Cubic ZnCdNi4O8 from first principles

This crystal was derived from ZnRh2O4 (Fd-3m) by replacing 50% of the Zn by Cd in an ordered pattern, then replacing Rh by Ni.

Method
Structure relaxed by PBEsol in the program VASP. Relaxed separately: the machine-learned potential MACE-MPA-0.

Computing times, on virtual CPUs of a shared server
Method | k-points | One run
PBEsol (VASP) | 6×6×6 | 3.4 min on 2 CPUs
MACE-MPA-0 | n/a | under 1 s on 1 CPU
One run is the wall time to compute the 14-atom cell from scratch, at fixed geometry with those k-points, plus any analysis of its bands, orbitals and charges, which differs between methods.

A machine-learned potential finds that this structure, once disturbed, distorts and gains at least 5 meV per atom. The density of states is a broadened average over interpolated bands, and can be 20% or more from the value at the Fermi level itself. PBEsol often misses the gap of magnetic compounds like this one. Bulk ZnCdNi4O8 was computed with parallel spins. At its relaxed geometry under PBEsol, one antiparallel start ends about 25 meV per magnetic atom higher, and no other order was tried.

Structure
data_ZnCdNi4O8
_symmetry_space_group_name_H-M 'F-43m'
_symmetry_Int_Tables_number 216
_cell_length_a 8.311
_cell_length_b 8.311
_cell_length_c 8.311
_cell_angle_alpha 90
_cell_angle_beta 90
_cell_angle_gamma 90
loop_
_atom_site_label
_atom_site_fract_x
_atom_site_fract_y
_atom_site_fract_z
O1 0.104 0.104 0.396
O2 0.1389 0.1389 0.8611
Cd1 0.25 0.25 0.25
Zn1 0 0 0
Ni1 0.1255 0.1255 0.6255

Stability
At 0 K, MACE-MPA-0 finds it unstable against strain.

Properties
Formation energy (eV/atom): PBEsol gives −0.969
Spin moment per atom (μB): PBEsol gives 0.28
Volume per atom (Å³): PBEsol gives 10.25, MACE-MPA-0 gives 10.81
Density of states within 0.4 eV of E_F (states/eV per atom): PBEsol gives 0.53

It has no band gap in PBEsol, and the states at the Fermi level are mainly Ni d and O p.